Relaxed structures: Ge2SnMgO4

Hydrostatic pressure was applied to Ge2SnMgO4. The atoms and the lattice relaxed at each pressure.

Ge2SnMgO4 (P4mm), unstable to distortion according to a learned potential, relaxed in rVV10:
{"group": "P4mm", "cell": {"a": 3.817, "c": 8.856}, "sites": [["Ge", "1b", 0.5, 0.5, 0.4119], ["Ge", "1b", 0.5, 0.5, 0.8791], ["Mg", "1a", 0, 0, 0.5697], ["O", "2c", 0, 0.5, 0.5172], ["O", "2c", 0, 0.5, 0.9886], ["Sn", "1a", 0, 0, 0.1277]]}

Ge2SnMgO4 (P4mm), at 1.5 GPa, relaxed in rVV10:
{"group": "P4mm", "cell": {"a": 3.804, "c": 8.49}, "sites": [["Ge", "1b", 0.5, 0.5, 0.4113], ["Ge", "1b", 0.5, 0.5, 0.8713], ["Mg", "1a", 0, 0, 0.5764], ["O", "2c", 0, 0.5, 0.5208], ["O", "2c", 0, 0.5, 0.9848], ["Sn", "1a", 0, 0, 0.1299]]}

Ge2SnMgO4 (P4mm), at 3 GPa, relaxed in rVV10:
{"group": "P4mm", "cell": {"a": 3.793, "c": 8.233}, "sites": [["Ge", "1b", 0.5, 0.5, 0.4102], ["Ge", "1b", 0.5, 0.5, 0.8661], ["Mg", "1a", 0, 0, 0.5811], ["O", "2c", 0, 0.5, 0.5229], ["O", "2c", 0, 0.5, 0.9824], ["Sn", "1a", 0, 0, 0.132]]}

Ge2SnMgO4 (P4mm), at 6 GPa, relaxed in rVV10:
{"group": "P4mm", "cell": {"a": 3.77, "c": 7.891}, "sites": [["Ge", "1b", 0.5, 0.5, 0.4078], ["Ge", "1b", 0.5, 0.5, 0.8594], ["Mg", "1a", 0, 0, 0.5883], ["O", "2c", 0, 0.5, 0.525], ["O", "2c", 0, 0.5, 0.9795], ["Sn", "1a", 0, 0, 0.1356]]}
